Relaxed structures: CsBr

The crystal structure of CsBr was changed from CsCl type to R3m, wurtzite, P63/mmc or rocksalt. The composition was held, and the atoms and the lattice relaxed within each structure's symmetry.

CsBr (Pm-3m), relaxed in r2SCAN (VASP):
{"group": "Pm-3m", "cell": {"a": 4.325}, "sites": [["Br", "1b", 0.5, 0.5, 0.5], ["Cs", "1a", 0, 0, 0]]}

CsBr (Pm-3m), relaxed in LDA (Quantum ESPRESSO):
{"group": "Pm-3m", "cell": {"a": 4.134}, "sites": [["Br", "1b", 0.5, 0.5, 0.5], ["Cs", "1a", 0, 0, 0]]}

CsBr (Pm-3m), relaxed in SCAN+rVV10 (VASP):
{"group": "Pm-3m", "cell": {"a": 4.268}, "sites": [["Br", "1b", 0.5, 0.5, 0.5], ["Cs", "1a", 0, 0, 0]]}

CsBr (R3m), relaxed in r2SCAN (VASP):
{"group": "R3m", "cell": {"a": 5.037, "c": 26.597}, "sites": [["Br", "3a", 0, 0, 0.4151], ["Br", "3a", 0, 0, 0.5827], ["Cs", "3a", 0, 0, 0.8316], ["Cs", "3a", 0, 0, 0.9994]]}

CsBr (R3m), relaxed in PBEsol (VASP):
{"group": "R3m", "cell": {"a": 4.963, "c": 26.088}, "sites": [["Br", "3a", 0, 0, 0.4152], ["Br", "3a", 0, 0, 0.5826], ["Cs", "3a", 0, 0, 0.8316], ["Cs", "3a", 0, 0, 0.9995]]}

CsBr (R3m), relaxed in SCAN+rVV10 (VASP):
{"group": "R3m", "cell": {"a": 4.96, "c": 26.398}, "sites": [["Br", "3a", 0, 0, 0.4175], ["Br", "3a", 0, 0, 0.5848], ["Cs", "3a", 0, 0, 0.0005], ["Cs", "3a", 0, 0, 0.1683]]}

CsBr (P63/mmc), started as wurtzite, relaxed in r2SCAN (VASP):
{"group": "P6_3/mmc", "cell": {"a": 6.217, "c": 7.265}, "sites": [["Br", "2c", "1/3", "2/3", 0.25], ["Cs", "2d", "1/3", "2/3", 0.75]]}

CsBr (P63/mmc), started as wurtzite, relaxed in SCAN+rVV10 (VASP):
{"group": "P6_3/mmc", "cell": {"a": 6.148, "c": 7.189}, "sites": [["Br", "2c", "1/3", "2/3", 0.25], ["Cs", "2d", "1/3", "2/3", 0.75]]}

CsBr (P63/mmc), started as P63/mmc, relaxed in r2SCAN (VASP):
{"group": "P6_3/mmc", "cell": {"a": 5.018, "c": 8.895}, "sites": [["Br", "2a", 0, 0, 0], ["Cs", "2c", "1/3", "2/3", 0.25]]}

CsBr (P63/mmc), started as P63/mmc, relaxed in SCAN+rVV10 (VASP):
{"group": "P6_3/mmc", "cell": {"a": 4.945, "c": 8.817}, "sites": [["Br", "2a", 0, 0, 0], ["Cs", "2c", "1/3", "2/3", 0.25]]}

CsBr (Fm-3m), relaxed in SCAN+rVV10 (VASP):
{"group": "Fm-3m", "cell": {"a": 7.225}, "sites": [["Br", "4b", 0, 0, 0.5], ["Cs", "4a", 0, 0, 0]]}
